Computed properties of ScPtCuSn (F-43m)

ScPtCuSn was modelled from ScCoCuSn (F-43m) by replacing Co by Pt.

Method
r2SCAN: meta-GGA DFT (VASP), gave the structure
HSE06: hybrid DFT (VASP), at the r2SCAN geometry
PBEsol: plane-wave DFT (GPAW), relaxed for itself
RPA@r2SCAN: random-phase approximation (VASP), at the r2SCAN geometry

Computing times, on virtual CPUs of a shared Intel Xeon server
Method | k-points | One run
r2SCAN (VASP) | 11×11×11 | not given
r2SCAN (GPAW) | 11×11×11 | 2.7 min on 4 CPUs
PBEsol (GPAW) | 11×11×11 | 2 min on 2 CPUs
TASK (VASP) | 11×11×11 | not given
LAK (VASP) | 11×11×11 | not given
HSE12s (VASP) | 10×10×10 | not given
HSE06 (VASP) | 10×10×10 | not given
RPA@r2SCAN (VASP) | n/a | not given
One run is the wall time to compute the 4-atom cell from scratch, at fixed geometry with those k-points, plus any analysis of its bands, orbitals and charges, which differs between methods. HSE06 (VASP) takes its exact exchange from every second k-point along each axis. The RPA's time for a cell covers about twenty starts of its program, on the primitive cell and several k-meshes, which count as one run.

The RPA's numerical error is about 5 meV per atom in a crystal with a clear gap and 15 in one without, or at times three times that, so it doesn't resolve smaller differences. The Fermi velocity is from interpolated bands, which at times puts it 10 to 20% too low. HSE06 tends to make a metal's bands too wide and its moments too large, so a GGA is often nearer to measurement. The density of states is a broadened average over interpolated bands, and can be 20% or more from the value at the Fermi level itself.

Structure
The crystal is cubic (F-43m). Its primitive cell in extended XYZ format, in Å:
4
Lattice="0 3.2413 3.2413 3.2413 0 3.2413 3.2413 3.2413 0" pbc="T T T"
Sc 0 0 0
Pt 4.862 4.862 4.862
Cu 1.621 1.621 1.621
Sn 3.241 3.241 3.241

Properties
Property | Method and value
Formation energy (eV/atom) | r2SCAN gives −0.713, PBEsol gives −0.710, RPA@r2SCAN gives −0.734
Volume per atom (Å³) | r2SCAN gives 17.03, PBEsol gives 16.66
Bulk modulus (GPa) | r2SCAN gives 137, PBEsol gives 140
Density of states at E_F (states/eV per atom) | r2SCAN gives 0.32, HSE06 gives 0.22, PBEsol gives 0.36
Shear modulus (GPa) | r2SCAN gives 28, PBEsol gives 28
Highest phonon at Γ (cm⁻¹) | PBEsol gives 223
Mean Fermi velocity (10⁵ m/s) | r2SCAN gives 5.4, HSE06 gives 6.2, PBEsol gives 5.1

It has no band gap in r2SCAN. It has none in HSE12s or HSE06 either.

Stability
At 0 K, PBEsol finds no imaginary vibration at the zone centre, though the machine-learned potential PET-OMat-S finds it unstable, with imaginary vibration in a supercell of 32 atoms (down to 34i cm⁻¹).